Relaxed structures: Ni5Ga2Si

One point defect at a time was put into Ni5Ga2Si: Si vacancy; Si-on-Ni antisite (next to 8 Ni and 4 Si). The perfect cell has 32 atoms. Its lattice was held, and the atoms relaxed.

Ni5Ga2Si (I4/mmm), relaxed in r2SCAN+rVV10:
{"group": "I4/mmm", "cell": {"a": 3.628, "c": 13.479}, "sites": [["Ga", "4e", 0, 0, 0.2444], ["Ni", "2a", 0, 0, 0], ["Ni", "8g", 0, 0.5, 0.1214], ["Si", "2b", 0, 0, 0.5]]}

A neutral Si vacancy in Ni5Ga2Si (I4/mmm), 32-atom cell, relaxed in r2SCAN:
{"group": "C2/m", "cell": {"a": 10.296, "b": 10.296, "c": 7.231, "beta": 110.86}, "sites": [["Ga", "4i", 0.123, 0, 0.4974], ["Ga", "4i", 0.1304, 0.5, 0.5147], ["Ga", "8j", 0.1228, 0.2483, 0.491], ["Ni", "4g", 0, 0.258, 0], ["Ni", "4i", 0.2419, 0.5, 0.9993], ["Ni", "8j", 0.0619, 0.3751, 0.7515], ["Ni", "8j", 0.0674, 0.1251, 0.7634], ["Ni", "8j", 0.1841, 0.1261, 0.2347], ["Ni", "8j", 0.1875, 0.3762, 0.2498], ["Si", "2b", 0, 0.5, 0], ["Si", "4e", 0.25, 0.25, 0]]}

A neutral Si vacancy in Ni5Ga2Si (I4/mmm), 32-atom cell, relaxed in PBEsol:
{"group": "C2/m", "cell": {"a": 10.261, "b": 10.261, "c": 7.239, "beta": 110.75}, "sites": [["Ga", "4i", 0.1227, 0, 0.4974], ["Ga", "4i", 0.1309, 0.5, 0.5148], ["Ga", "8j", 0.1229, 0.248, 0.4916], ["Ni", "4g", 0, 0.2595, 0], ["Ni", "4i", 0.2403, 0.5, 0.9992], ["Ni", "8j", 0.0615, 0.3749, 0.7497], ["Ni", "8j", 0.0672, 0.1246, 0.7651], ["Ni", "8j", 0.183, 0.1255, 0.233], ["Ni", "8j", 0.1881, 0.376, 0.2514], ["Si", "2b", 0, 0.5, 0], ["Si", "4e", 0.25, 0.25, 0]]}

A neutral Si vacancy in Ni5Ga2Si (I4/mmm), 32-atom cell, relaxed in r2SCAN+rVV10:
{"group": "C2/m", "cell": {"a": 10.262, "b": 10.262, "c": 7.211, "beta": 110.84}, "sites": [["Ga", "4i", 0.1231, 0, 0.4978], ["Ga", "4i", 0.1304, 0.5, 0.5144], ["Ga", "8j", 0.1229, 0.2483, 0.4915], ["Ni", "4g", 0, 0.2579, 0], ["Ni", "4i", 0.2419, 0.5, 0.9991], ["Ni", "8j", 0.0618, 0.375, 0.7511], ["Ni", "8j", 0.0671, 0.1247, 0.7638], ["Ni", "8j", 0.1836, 0.1258, 0.2346], ["Ni", "8j", 0.1876, 0.3761, 0.2498], ["Si", "2b", 0, 0.5, 0], ["Si", "4e", 0.25, 0.25, 0]]}

A neutral Si-on-Ni antisite (next to 8 Ni and 4 Si) in Ni5Ga2Si (I4/mmm), 32-atom cell, relaxed in r2SCAN:
{"group": "C2/m", "cell": {"a": 10.296, "b": 10.296, "c": 7.231, "beta": 110.86}, "sites": [["Ga", "4i", 0.1213, 0, 0.4924], ["Ga", "4i", 0.1252, 0.5, 0.4929], ["Ga", "8j", 0.1277, 0.2482, 0.5102], ["Ni", "2b", 0, 0.5, 0], ["Ni", "4e", 0.25, 0.25, 0], ["Ni", "8j", 0.0631, 0.3738, 0.7503], ["Ni", "8j", 0.0654, 0.1224, 0.7724], ["Ni", "8j", 0.1798, 0.1225, 0.2287], ["Ni", "8j", 0.1878, 0.3742, 0.2472], ["Si", "2a", 0, 0, 0], ["Si", "4g", 0, 0.2637, 0], ["Si", "4i", 0.2358, 0.5, 0.9986]]}

A neutral Si-on-Ni antisite (next to 8 Ni and 4 Si) in Ni5Ga2Si (I4/mmm), 32-atom cell, relaxed in PBEsol:
{"group": "C2/m", "cell": {"a": 10.261, "b": 10.261, "c": 7.239, "beta": 110.75}, "sites": [["Ga", "4i", 0.1214, 0, 0.4925], ["Ga", "4i", 0.1253, 0.5, 0.4934], ["Ga", "8j", 0.1275, 0.2482, 0.5095], ["Ni", "2b", 0, 0.5, 0], ["Ni", "4e", 0.25, 0.25, 0], ["Ni", "8j", 0.0631, 0.3738, 0.7499], ["Ni", "8j", 0.0654, 0.1225, 0.7714], ["Ni", "8j", 0.1802, 0.1226, 0.2296], ["Ni", "8j", 0.188, 0.3742, 0.2478], ["Si", "2a", 0, 0, 0], ["Si", "4g", 0, 0.2641, 0], ["Si", "4i", 0.2355, 0.5, 0.9988]]}

A neutral Si-on-Ni antisite (next to 8 Ni and 4 Si) in Ni5Ga2Si (I4/mmm), 32-atom cell, relaxed in r2SCAN+rVV10:
{"group": "C2/m", "cell": {"a": 10.262, "b": 10.262, "c": 7.211, "beta": 110.84}, "sites": [["Ga", "4i", 0.1214, 0, 0.4927], ["Ga", "4i", 0.1253, 0.5, 0.4931], ["Ga", "8j", 0.1276, 0.2482, 0.5098], ["Ni", "2b", 0, 0.5, 0], ["Ni", "4e", 0.25, 0.25, 0], ["Ni", "8j", 0.0631, 0.3739, 0.7502], ["Ni", "8j", 0.0654, 0.1225, 0.7716], ["Ni", "8j", 0.1801, 0.1226, 0.2297], ["Ni", "8j", 0.1878, 0.3742, 0.2473], ["Si", "2a", 0, 0, 0], ["Si", "4g", 0, 0.2635, 0], ["Si", "4i", 0.2361, 0.5, 0.9987]]}
